Relaxed structures: Ba2Sc2O5

In Ba2Sc2O5, one Sc atom in 8 was replaced by Ti, Sr or Y. All runs used one cell of 36 atoms, in which the atoms and the lattice relaxed.

Ba2Sc2O5 (P4/mmm), relaxed in GAM (VASP):
{"group": "P4/mmm", "cell": {"a": 4.194, "c": 8.369}, "sites": [["Ba", "1a", 0, 0, 0], ["Ba", "1b", 0, 0, 0.5], ["O", "1c", 0.5, 0.5, 0], ["O", "4i", 0, 0.5, 0.279], ["Sc", "2h", 0.5, 0.5, 0.2374]]}

Ti substituting for Sc in Ba2Sc2O5 (P4/mmm), 1 in 8, spin-polarized, relaxed in r2SCAN (VASP):
{"group": "I4mm", "cell": {"a": 8.253, "c": 16.463}, "sites": [["Ba", "8c", 0.2479, 0.2479, 0.5012], ["Ba", "8c", 0.2488, 0.2488, 0.7487], ["O", "2a", 0, 0, 0.2528], ["O", "2a", 0, 0, 0.7519], ["O", "4b", 0, 0.5, 0.2511], ["O", "8d", 0, 0.236, 0.3834], ["O", "8d", 0, 0.2493, 0.1121], ["O", "8d", 0, 0.2499, 0.6125], ["O", "8d", 0, 0.2527, 0.8907], ["Sc", "2a", 0, 0, 0.1295], ["Sc", "2a", 0, 0, 0.6309], ["Sc", "2a", 0, 0, 0.8722], ["Sc", "4b", 0, 0.5, 0.1302], ["Sc", "4b", 0, 0.5, 0.3703], ["Ti", "2a", 0, 0, 0.365]]}

Ti substituting for Sc in Ba2Sc2O5 (P4/mmm), 1 in 8, spin-polarized, relaxed in PBEsol (Quantum ESPRESSO):
{"group": "I4mm", "cell": {"a": 8.196, "c": 16.338}, "sites": [["Ba", "8c", 0.248, 0.248, 0.5012], ["Ba", "8c", 0.2487, 0.2487, 0.7488], ["O", "2a", 0, 0, 0.2526], ["O", "2a", 0, 0, 0.7519], ["O", "4b", 0, 0.5, 0.2511], ["O", "8d", 0, 0.2366, 0.3834], ["O", "8d", 0, 0.2494, 0.112], ["O", "8d", 0, 0.2499, 0.6127], ["O", "8d", 0, 0.2526, 0.8905], ["Sc", "2a", 0, 0, 0.1295], ["Sc", "2a", 0, 0, 0.6309], ["Sc", "2a", 0, 0, 0.8722], ["Sc", "4b", 0, 0.5, 0.1302], ["Sc", "4b", 0, 0.5, 0.3704], ["Ti", "2a", 0, 0, 0.3649]]}

Ti substituting for Sc in Ba2Sc2O5 (P4/mmm), 1 in 8, spin-polarized, relaxed in GAM (VASP):
{"group": "I4mm", "cell": {"a": 8.344, "c": 16.727}, "sites": [["Ba", "8c", 0.2483, 0.2483, 0.5013], ["Ba", "8c", 0.2491, 0.2491, 0.7489], ["O", "2a", 0, 0, 0.2529], ["O", "2a", 0, 0, 0.752], ["O", "4b", 0, 0.5, 0.2512], ["O", "8d", 0, 0.2351, 0.3831], ["O", "8d", 0, 0.2491, 0.1128], ["O", "8d", 0, 0.2497, 0.6125], ["O", "8d", 0, 0.2529, 0.8902], ["Sc", "2a", 0, 0, 0.1304], ["Sc", "2a", 0, 0, 0.632], ["Sc", "2a", 0, 0, 0.8711], ["Sc", "4b", 0, 0.5, 0.1309], ["Sc", "4b", 0, 0.5, 0.3695], ["Ti", "2a", 0, 0, 0.3635]]}

Sr substituting for Sc in Ba2Sc2O5 (P4/mmm), 1 in 8, spin-polarized, relaxed in r2SCAN (VASP):
{"group": "I4mm", "cell": {"a": 8.382, "c": 16.885}, "sites": [["Ba", "8c", 0.2438, 0.2438, 0.0003], ["Ba", "8c", 0.2457, 0.2457, 0.7361], ["O", "2a", 0, 0, 0.245], ["O", "2a", 0, 0, 0.7424], ["O", "4b", 0, 0.5, 0.2472], ["O", "8d", 0, 0.2436, 0.8801], ["O", "8d", 0, 0.25, 0.6136], ["O", "8d", 0, 0.2505, 0.1122], ["O", "8d", 0, 0.2807, 0.4137], ["Sc", "2a", 0, 0, 0.1314], ["Sc", "2a", 0, 0, 0.6264], ["Sc", "2a", 0, 0, 0.8594], ["Sc", "4b", 0, 0.5, 0.1296], ["Sc", "4b", 0, 0.5, 0.3681], ["Sr", "2a", 0, 0, 0.381]]}

Sr substituting for Sc in Ba2Sc2O5 (P4/mmm), 1 in 8, spin-polarized, relaxed in PBEsol (Quantum ESPRESSO):
{"group": "I4mm", "cell": {"a": 8.318, "c": 16.758}, "sites": [["Ba", "8c", 0.2432, 0.2432, 0], ["Ba", "8c", 0.2456, 0.2456, 0.7361], ["O", "2a", 0, 0, 0.2452], ["O", "2a", 0, 0, 0.7423], ["O", "4b", 0, 0.5, 0.2471], ["O", "8d", 0, 0.2441, 0.8806], ["O", "8d", 0, 0.25, 0.6135], ["O", "8d", 0, 0.2504, 0.1126], ["O", "8d", 0, 0.2801, 0.4134], ["Sc", "2a", 0, 0, 0.1317], ["Sc", "2a", 0, 0, 0.6262], ["Sc", "2a", 0, 0, 0.8595], ["Sc", "4b", 0, 0.5, 0.1297], ["Sc", "4b", 0, 0.5, 0.368], ["Sr", "2a", 0, 0, 0.3808]]}

Sr substituting for Sc in Ba2Sc2O5 (P4/mmm), 1 in 8, spin-polarized, relaxed in GAM (VASP):
{"group": "I4mm", "cell": {"a": 8.473, "c": 17.189}, "sites": [["Ba", "8c", 0.244, 0.244, 0.9995], ["Ba", "8c", 0.2453, 0.2453, 0.7348], ["O", "2a", 0, 0, 0.2442], ["O", "2a", 0, 0, 0.7426], ["O", "4b", 0, 0.5, 0.2475], ["O", "8d", 0, 0.2427, 0.8804], ["O", "8d", 0, 0.2498, 0.6153], ["O", "8d", 0, 0.2509, 0.112], ["O", "8d", 0, 0.2818, 0.4136], ["Sc", "2a", 0, 0, 0.132], ["Sc", "2a", 0, 0, 0.6281], ["Sc", "2a", 0, 0, 0.8586], ["Sc", "4b", 0, 0.5, 0.1311], ["Sc", "4b", 0, 0.5, 0.3679], ["Sr", "2a", 0, 0, 0.3794]]}

Y substituting for Sc in Ba2Sc2O5 (P4/mmm), 1 in 8, relaxed in r2SCAN (VASP):
{"group": "I4mm", "cell": {"a": 8.356, "c": 16.554}, "sites": [["Ba", "8c", 0.2453, 0.2453, 0.999], ["Ba", "8c", 0.2455, 0.2455, 0.7439], ["O", "2a", 0, 0, 0.2486], ["O", "2a", 0, 0, 0.7465], ["O", "4b", 0, 0.5, 0.2489], ["O", "8d", 0, 0.2481, 0.886], ["O", "8d", 0, 0.2499, 0.1116], ["O", "8d", 0, 0.2501, 0.6118], ["O", "8d", 0, 0.2606, 0.3999], ["Sc", "2a", 0, 0, 0.1308], ["Sc", "2a", 0, 0, 0.6277], ["Sc", "2a", 0, 0, 0.8661], ["Sc", "4b", 0, 0.5, 0.1298], ["Sc", "4b", 0, 0.5, 0.3692], ["Y", "2a", 0, 0, 0.3754]]}

Y substituting for Sc in Ba2Sc2O5 (P4/mmm), 1 in 8, relaxed in PBEsol (Quantum ESPRESSO):
{"group": "I4mm", "cell": {"a": 8.294, "c": 16.45}, "sites": [["Ba", "8c", 0.2451, 0.2451, 0.9989], ["Ba", "8c", 0.2454, 0.2454, 0.7434], ["O", "2a", 0, 0, 0.2485], ["O", "2a", 0, 0, 0.7463], ["O", "4b", 0, 0.5, 0.2489], ["O", "8d", 0, 0.2481, 0.8859], ["O", "8d", 0, 0.2499, 0.1119], ["O", "8d", 0, 0.2501, 0.612], ["O", "8d", 0, 0.2609, 0.4004], ["Sc", "2a", 0, 0, 0.1308], ["Sc", "2a", 0, 0, 0.6276], ["Sc", "2a", 0, 0, 0.8658], ["Sc", "4b", 0, 0.5, 0.1299], ["Sc", "4b", 0, 0.5, 0.3691], ["Y", "2a", 0, 0, 0.3752]]}

Y substituting for Sc in Ba2Sc2O5 (P4/mmm), 1 in 8, relaxed in GAM (VASP):
{"group": "I4mm", "cell": {"a": 8.441, "c": 16.846}, "sites": [["Ba", "8c", 0.2452, 0.2452, 0.7425], ["Ba", "8c", 0.2453, 0.2453, 0.9982], ["O", "2a", 0, 0, 0.2488], ["O", "2a", 0, 0, 0.7468], ["O", "4b", 0, 0.5, 0.249], ["O", "8d", 0, 0.2479, 0.8862], ["O", "8d", 0, 0.2499, 0.1119], ["O", "8d", 0, 0.25, 0.6131], ["O", "8d", 0, 0.2606, 0.3999], ["Sc", "2a", 0, 0, 0.132], ["Sc", "2a", 0, 0, 0.6291], ["Sc", "2a", 0, 0, 0.8653], ["Sc", "4b", 0, 0.5, 0.131], ["Sc", "4b", 0, 0.5, 0.3684], ["Y", "2a", 0, 0, 0.3742]]}
